Relaxed structures: TiIr2Cu

In TiIr2Cu, every Cu atom was replaced by Zn or Au. Each began in the structure of TiIr2Cu, and the atoms and the lattice relaxed within its symmetry.

TiIr2Cu (P4/mmm), relaxed in WC (GPAW):
{"group": "P4/mmm", "cell": {"a": 3.885, "c": 3.607}, "sites": [["Cu", "1c", 0.5, 0.5, 0], ["Ir", "2e", 0, 0.5, 0.5], ["Ti", "1a", 0, 0, 0]]}

TiIr2Cu (P4/mmm), relaxed in SCAN+rVV10 (VASP):
{"group": "P4/mmm", "cell": {"a": 3.842, "c": 3.59}, "sites": [["Cu", "1c", 0.5, 0.5, 0], ["Ir", "2e", 0, 0.5, 0.5], ["Ti", "1a", 0, 0, 0]]}

TiIr2Zn (P4/mmm), relaxed in PBEsol (our DFT code):
{"group": "P4/mmm", "cell": {"a": 4.094, "c": 3.312}, "sites": [["Ir", "2e", 0, 0.5, 0.5], ["Ti", "1a", 0, 0, 0], ["Zn", "1c", 0.5, 0.5, 0]]}

TiIr2Zn (P4/mmm), relaxed in WC (GPAW):
{"group": "P4/mmm", "cell": {"a": 4.1, "c": 3.323}, "sites": [["Ir", "2e", 0, 0.5, 0.5], ["Ti", "1a", 0, 0, 0], ["Zn", "1c", 0.5, 0.5, 0]]}

TiIr2Zn (P4/mmm), relaxed in SCAN+rVV10 (VASP):
{"group": "P4/mmm", "cell": {"a": 4.111, "c": 3.238}, "sites": [["Ir", "2e", 0, 0.5, 0.5], ["Ti", "1a", 0, 0, 0], ["Zn", "1c", 0.5, 0.5, 0]]}

TiIr2Zn (P4/mmm), relaxed in r2SCAN+SOC (our DFT code):
{"group": "P4/mmm", "cell": {"a": 4.132, "c": 3.298}, "sites": [["Ir", "2e", 0, 0.5, 0.5], ["Ti", "1a", 0, 0, 0], ["Zn", "1c", 0.5, 0.5, 0]]}

TiIr2Au (P4/mmm), relaxed in PBEsol (our DFT code):
{"group": "P4/mmm", "cell": {"a": 3.951, "c": 3.769}, "sites": [["Au", "1c", 0.5, 0.5, 0], ["Ir", "2e", 0, 0.5, 0.5], ["Ti", "1a", 0, 0, 0]]}

TiIr2Au (P4/mmm), relaxed in WC (GPAW):
{"group": "P4/mmm", "cell": {"a": 3.961, "c": 3.794}, "sites": [["Au", "1c", 0.5, 0.5, 0], ["Ir", "2e", 0, 0.5, 0.5], ["Ti", "1a", 0, 0, 0]]}

TiIr2Au (P4/mmm), relaxed in SCAN+rVV10 (VASP):
{"group": "P4/mmm", "cell": {"a": 3.916, "c": 3.751}, "sites": [["Au", "1c", 0.5, 0.5, 0], ["Ir", "2e", 0, 0.5, 0.5], ["Ti", "1a", 0, 0, 0]]}

TiIr2Au (P4/mmm), relaxed in r2SCAN+SOC (our DFT code):
{"group": "P4/mmm", "cell": {"a": 3.972, "c": 3.783}, "sites": [["Au", "1c", 0.5, 0.5, 0], ["Ir", "2e", 0, 0.5, 0.5], ["Ti", "1a", 0, 0, 0]]}

TiIr2Au (P4/mmm), held on the lattice of TiIr2Cu, relaxed in r2SCAN (our DFT code):
{"group": "P4/mmm", "cell": {"a": 3.908, "c": 3.586}, "sites": [["Au", "1c", 0.5, 0.5, 0], ["Ir", "2e", 0, 0.5, 0.5], ["Ti", "1a", 0, 0, 0]]}

TiIr2Au (P4/mmm), held on the lattice of TiIr2Cu, relaxed in PBEsol (our DFT code):
{"group": "P4/mmm", "cell": {"a": 3.876, "c": 3.596}, "sites": [["Au", "1c", 0.5, 0.5, 0], ["Ir", "2e", 0, 0.5, 0.5], ["Ti", "1a", 0, 0, 0]]}

TiIr2Au (P4/mmm), held on the lattice of TiIr2Cu, relaxed in WC (GPAW):
{"group": "P4/mmm", "cell": {"a": 3.885, "c": 3.608}, "sites": [["Au", "1c", 0.5, 0.5, 0], ["Ir", "2e", 0, 0.5, 0.5], ["Ti", "1a", 0, 0, 0]]}

TiIr2Au (P4/mmm), held on the lattice of TiIr2Cu, relaxed in SCAN+rVV10 (VASP):
{"group": "P4/mmm", "cell": {"a": 3.842, "c": 3.59}, "sites": [["Au", "1c", 0.5, 0.5, 0], ["Ir", "2e", 0, 0.5, 0.5], ["Ti", "1a", 0, 0, 0]]}

TiIr2Au (P4/mmm), held on the lattice of TiIr2Cu, relaxed in r2SCAN+SOC (our DFT code):
{"group": "P4/mmm", "cell": {"a": 3.902, "c": 3.599}, "sites": [["Au", "1c", 0.5, 0.5, 0], ["Ir", "2e", 0, 0.5, 0.5], ["Ti", "1a", 0, 0, 0]]}
